Relaxed structures: CdIn2GeN4

One point defect at a time was put into CdIn2GeN4: N vacancy; Ge vacancy; Ar interstitial. The perfect cell has 32 atoms. Its lattice was held, and the atoms relaxed.

A neutral N vacancy in CdIn2GeN4 (I-42m), 32-atom cell, relaxed in r2SCAN (VASP):
31
Lattice="4.9785 -4.9785 0 4.9785 4.9785 0 0 4.9785 9.2845" pbc="T T T"
Cd 4.973 0.005 0
Ge 2.516 2.463 0.041
Cd 4.988 4.969 0.008
N 3.571 -1.424 1.076
N 1.436 1.378 1.141
N 6.402 1.407 1.076
N 3.6 3.542 1.141
In 4.988 -2.487 2.314
In 7.466 -0.009 2.314
In 2.469 -0.082 2.367
In 5.061 2.509 2.367
N 6.049 -1.071 3.545
N 3.903 1.075 3.524
N 8.872 1.085 3.541
Cd 7.389 2.568 4.537
Ge 4.971 0.007 4.627
Cd 2.489 2.489 4.633
Ge 4.939 5.018 4.664
N 6.053 1.112 5.699
N 3.906 3.904 5.745
N 8.845 3.903 5.699
N 6.053 6.051 5.745
In 4.988 2.496 6.986
In 2.473 5.002 6.954
In 7.461 4.969 6.986
In 4.955 7.484 6.954
N 3.573 1.406 8.186
N 6.413 3.544 8.232
N 1.415 3.563 8.165
N 3.565 6.392 8.188
Ge 2.492 2.487 9.266

A neutral N vacancy in CdIn2GeN4 (I-42m), 32-atom cell, relaxed in PBEsol (VASP):
31
Lattice="4.9508 -4.9508 0 4.9508 4.9508 0 0 4.9508 9.3034" pbc="T T T"
Cd 4.945 0.006 0.005
Ge 2.503 2.448 0.041
Cd 4.962 4.94 0.008
N 3.554 -1.408 1.082
N 1.422 1.363 1.139
N 6.359 1.397 1.082
N 3.588 3.529 1.139
In 4.961 -2.473 2.317
In 7.424 -0.01 2.317
In 2.45 -0.082 2.377
In 5.032 2.501 2.377
N 3.875 1.076 3.532
N 8.818 1.084 3.549
N 6.023 -1.072 3.554
Ge 4.944 0.007 4.633
Cd 2.476 2.474 4.639
Cd 7.347 2.554 4.552
Ge 4.909 4.992 4.677
N 6.027 1.112 5.705
N 8.79 3.874 5.705
N 3.879 3.872 5.75
N 6.03 6.023 5.75
In 4.962 2.481 7
In 7.421 4.94 7
In 2.46 4.973 6.966
In 4.928 7.442 6.966
N 3.56 1.391 8.206
N 1.402 3.549 8.182
N 3.553 6.348 8.206
N 6.369 3.532 8.253
Ge 2.478 2.473 9.286

A neutral Ge vacancy in CdIn2GeN4 (I-42m), 32-atom cell, spin-polarized, relaxed in r2SCAN (VASP):
{"group": "I-4m2", "cell": {"a": 7.041, "c": 18.569}, "sites": [["Cd", "4e", 0, 0, 0.2463], ["Cd", "4f", 0, 0.5, 0.0045], ["Ge", "2b", 0, 0, 0.5], ["Ge", "2c", 0, 0.5, 0.25], ["Ge", "2d", 0, 0.5, 0.75], ["In", "16j", 0.2441, 0.2483, 0.3729], ["N", "8i", 0, 0.2134, 0.4401], ["N", "8i", 0, 0.2549, 0.9309], ["N", "8i", 0, 0.28, 0.6939], ["N", "8i", 0, 0.2868, 0.1909]]}

A neutral Ge vacancy in CdIn2GeN4 (I-42m), 32-atom cell, spin-polarized, relaxed in PBEsol (VASP):
{"group": "I-4m2", "cell": {"a": 7.001, "c": 18.607}, "sites": [["Cd", "4e", 0, 0, 0.2469], ["Cd", "4f", 0, 0.5, 0.0027], ["Ge", "2b", 0, 0, 0.5], ["Ge", "2c", 0, 0.5, 0.25], ["Ge", "2d", 0, 0.5, 0.75], ["In", "16j", 0.246, 0.2487, 0.3737], ["N", "8i", 0, 0.215, 0.4403], ["N", "8i", 0, 0.2535, 0.9323], ["N", "8i", 0, 0.2784, 0.694], ["N", "8i", 0, 0.2853, 0.1909]]}

A neutral Ar interstitial in CdIn2GeN4 (I-42m), 32-atom cell, relaxed in r2SCAN (VASP):
33
Lattice="4.9785 -4.9785 0 4.9785 4.9785 0 0 4.9785 9.2845" pbc="T T T"
Ge 2.5 2.459 0.015
N 3.565 -1.474 1.002
N 6.37 1.396 1.013
Cd 5.376 4.491 0.985
N 3.495 3.463 1.227
N 1.595 1.427 1.314
In 5.011 -2.459 2.264
In 7.401 -0.003 2.283
In 2.68 -0.083 2.431
In 4.944 2.267 2.428
N 8.833 1.134 3.383
N 5.98 -1.021 3.527
N 5.991 3.896 3.466
N 3.854 1.061 3.726
Ge 4.882 5.058 4.498
Cd 7.501 2.48 4.628
Ge 4.983 -0.013 4.723
Cd 2.349 2.508 4.679
N 3.734 4.072 5.541
N 5.911 6.037 5.649
N 6.046 1.135 5.724
N 8.877 3.882 5.772
In 4.914 2.741 6.643
In 7.395 5.01 6.869
In 2.396 4.969 7.007
In 4.993 7.471 7.02
N 2.929 2.008 7.433
N 6.394 3.544 8.131
N 3.538 6.371 8.183
N 1.201 3.717 8.36
Ar 4.913 1.016 8.484
Ge 2.384 2.542 9.128
Cd 4.966 4.942 9.203

A neutral Ar interstitial in CdIn2GeN4 (I-42m), 32-atom cell, relaxed in PBEsol (VASP):
33
Lattice="4.9508 -4.9508 0 4.9508 4.9508 0 0 4.9508 9.3034" pbc="T T T"
Ge 2.486 2.441 0.011
N 3.554 -1.462 1.002
N 6.331 1.378 1.012
Cd 5.333 4.47 0.975
N 3.473 3.438 1.238
N 1.581 1.409 1.314
In 4.985 -2.447 2.271
In 7.36 -0.002 2.291
In 2.664 -0.091 2.434
In 4.92 2.25 2.432
N 8.773 1.14 3.398
N 5.956 -1.023 3.539
N 5.961 3.867 3.478
N 3.826 1.057 3.734
Ge 4.854 5.032 4.506
Cd 7.453 2.471 4.639
Ge 4.957 -0.016 4.734
Cd 2.339 2.492 4.684
N 3.701 4.048 5.549
N 6.018 1.132 5.74
N 5.889 6.006 5.659
N 8.825 3.849 5.783
In 4.893 2.737 6.649
In 7.361 4.982 6.882
In 2.383 4.936 7.024
In 4.974 7.425 7.033
N 2.905 2.011 7.441
N 6.359 3.531 8.147
N 3.528 6.327 8.199
N 1.184 3.706 8.384
Ar 4.887 1.035 8.504
Ge 2.371 2.528 9.151
Cd 4.941 4.912 9.223
